Relaxed structures: Hf3Se5Te

In Hf3Se5Te, a fraction x of the Se atoms was replaced by S. Every composition used one cell of 9 atoms with 5 of these sites, and the atoms and the lattice relaxed.

Hf3Se5Te (R3), relaxed in HSE06+D3 (VASP):
{"group": "R3", "cell": {"a": 6.528, "c": 19.423}, "sites": [["Hf", "9b", 0.0051, 0.3334, 0.6687], ["Se", "3a", 0, 0, 0.5888], ["Se", "3a", 0, 0, 0.9221], ["Se", "9b", 0.0005, 0.671, 0.4141], ["Te", "3a", 0, 0, 0.2408]]}

Hf3Se5Te (R3), relaxed in rVV10 (our DFT code):
{"group": "R3", "cell": {"a": 6.635, "c": 19.069}, "sites": [["Hf", "9b", 0.0001, 0.3388, 0.6646], ["Se", "3a", 0, 0, 0.0812], ["Se", "3a", 0, 0, 0.4146], ["Se", "9b", 0.0048, 0.6676, 0.2495], ["Te", "3a", 0, 0, 0.7619]]}

Hf3Se5Te (R3), relaxed in r2SCAN+D3(BJ) (our DFT code):
{"group": "R3", "cell": {"a": 6.562, "c": 19.119}, "sites": [["Hf", "9b", 0.0053, 0.3334, 0.6687], ["Se", "3a", 0, 0, 0.5874], ["Se", "3a", 0, 0, 0.9207], ["Se", "9b", 0.0008, 0.6713, 0.4153], ["Te", "3a", 0, 0, 0.2397]]}

Hf3Se5Te (R3), relaxed in rev-vdW-DF2 (CP2K):
{"group": "R3", "cell": {"a": 6.56, "c": 19.147}, "sites": [["Hf", "9b", 0.0057, 0.3334, 0.6687], ["Se", "3a", 0, 0, 0.5861], ["Se", "3a", 0, 0, 0.9194], ["Se", "9b", 0.0009, 0.6714, 0.4165], ["Te", "3a", 0, 0, 0.2388]]}

Hf3Se3S2Te (P1), relaxed in rVV10 (our DFT code):
9
Lattice="3.2028 1.9121 6.2837 -3.3563 1.9125 6.3642 -0.0764 -3.7623 6.3051" pbc="T T T"
Te -0.117 0.011 4.477
Hf 2.141 0.062 6.317
S 1.001 1.883 7.732
Se 1.04 -1.83 7.919
Se -2.213 -0.007 7.964
Se -0.176 0.06 11.064
Hf -1.26 -1.821 12.69
Hf 2.018 -0.027 12.652
S -0.226 0.069 17.586

Hf3Se3S2Te (P1), relaxed in r2SCAN+D3(BJ) (our DFT code):
9
Lattice="3.1745 1.8895 6.3041 -3.3147 1.89 6.3787 -0.0696 -3.7244 6.3244" pbc="T T T"
Te -0.105 0.009 4.523
Hf 2.124 0.057 6.341
S 0.996 1.862 7.733
Se 1.031 -1.815 7.907
Se -2.184 -0.006 7.949
Se -0.162 0.054 11.135
Hf -1.235 -1.807 12.723
Hf 2.008 -0.029 12.689
S -0.207 0.061 17.659

Hf3Se3S2Te (P1), relaxed in rev-vdW-DF2 (CP2K):
9
Lattice="3.1576 1.8934 6.2982 -3.3218 1.8935 6.3851 -0.082 -3.7123 6.319" pbc="T T T"
Te -0.125 0.018 4.499
S 0.986 1.863 7.744
Se 1.024 -1.805 7.928
Se -2.193 -0.002 7.977
Se -0.187 0.067 11.103
Hf -1.259 -1.789 12.722
Hf 1.979 -0.019 12.685
Hf -1.211 1.957 12.713
S -0.245 0.083 17.64

Hf3Se2S3Te (P1), relaxed in rVV10 (our DFT code):
9
Lattice="3.2419 1.9731 6.2862 -3.2792 1.97 6.3068 -0.0214 -3.6705 6.2138" pbc="T T T"
Te -0.047 0.122 4.437
Hf 2.171 0.11 6.323
S 1.07 -1.767 7.69
S 1.04 1.93 7.745
Se -2.156 0.042 7.925
Se -0.033 0.216 10.976
Hf -1.15 -1.653 12.59
Hf 2.143 0.116 12.592
S -0.052 0.277 17.45

Hf3Se2S3Te (P1), relaxed in r2SCAN+D3(BJ) (our DFT code):
9
Lattice="3.2071 1.9448 6.304 -3.2456 1.9417 6.3254 -0.0218 -3.6398 6.2387" pbc="T T T"
Te -0.045 0.11 4.485
Hf 2.149 0.101 6.342
S 1.058 -1.757 7.693
S 1.029 1.904 7.744
Se -2.134 0.038 7.913
Se -0.035 0.196 11.05
Hf -1.14 -1.652 12.627
Hf 2.118 0.101 12.631
S -0.055 0.25 17.529

Hf3Se2S3Te (P1), relaxed in rev-vdW-DF2 (CP2K):
9
Lattice="3.2007 1.9572 6.2965 -3.2395 1.9539 6.3181 -0.0223 -3.6162 6.2173" pbc="T T T"
Te -0.046 0.133 4.451
Hf 2.145 0.116 6.333
S 1.056 -1.741 7.692
S 1.027 1.914 7.752
Se -2.131 0.049 7.929
Se -0.035 0.233 11
Hf -1.139 -1.616 12.599
Hf 2.115 0.13 12.608
S -0.057 0.302 17.479

Hf3SeS4Te (P1), relaxed in rVV10 (our DFT code):
9
Lattice="3.1873 1.9722 6.2568 -3.2969 1.9701 6.3152 -0.0567 -3.6361 6.193" pbc="T T T"
Te -0.09 0.138 4.395
S 1.016 -1.749 7.657
S 1.013 1.912 7.719
Se -2.158 0.066 7.921
S -0.115 0.241 11.117
Hf -1.206 -1.602 12.536
Hf 2.036 0.141 12.517
Hf -1.16 2.073 12.591
S -0.169 0.311 17.372

Hf3SeS4Te (P1), relaxed in r2SCAN+D3(BJ) (our DFT code):
9
Lattice="3.1591 1.9442 6.2809 -3.2587 1.9421 6.3349 -0.0516 -3.6072 6.2217" pbc="T T T"
Te -0.082 0.125 4.448
S 1.011 -1.739 7.666
S 1.007 1.887 7.723
Se -2.134 0.061 7.91
S -0.104 0.22 11.186
Hf -1.185 -1.603 12.583
Hf 2.024 0.124 12.571
Hf -1.14 2.036 12.635
S -0.154 0.284 17.466

Hf3SeS4Te (P1), relaxed in rev-vdW-DF2 (CP2K):
9
Lattice="3.1413 1.9553 6.2612 -3.2598 1.9533 6.3246 -0.0611 -3.581 6.1928" pbc="T T T"
Te -0.095 0.148 4.406
S 1.001 -1.721 7.655
S 0.998 1.894 7.721
Se -2.135 0.07 7.921
S -0.125 0.256 11.13
Hf -1.202 -1.563 12.544
Hf 1.999 0.156 12.526
Hf -1.155 2.063 12.601
S -0.184 0.336 17.39

Hf3S5Te (R3), relaxed in rVV10 (our DFT code):
{"group": "R3", "cell": {"a": 6.444, "c": 18.57}, "sites": [["Hf", "9b", 0.0001, 0.3411, 0.3368], ["S", "3a", 0, 0, 0.592], ["S", "3a", 0, 0, 0.9254], ["S", "9b", 0.0009, 0.674, 0.4128], ["Te", "3a", 0, 0, 0.2338]]}

Hf3S5Te (R3), relaxed in r2SCAN+D3(BJ) (our DFT code):
{"group": "R3", "cell": {"a": 6.379, "c": 18.655}, "sites": [["Hf", "9b", 0, 0.341, 0.3367], ["S", "3a", 0, 0, 0.5935], ["S", "3a", 0, 0, 0.9269], ["S", "9b", 0.0008, 0.6737, 0.4113], ["Te", "3a", 0, 0, 0.2358]]}

Hf3S5Te (R3), relaxed in rev-vdW-DF2 (CP2K):
{"group": "R3", "cell": {"a": 6.36, "c": 18.546}, "sites": [["Hf", "9b", 0.0077, 0.3334, 0.6701], ["S", "3a", 0, 0, 0.5922], ["S", "3a", 0, 0, 0.9255], ["S", "9b", 0.0009, 0.6737, 0.4126], ["Te", "3a", 0, 0, 0.2341]]}
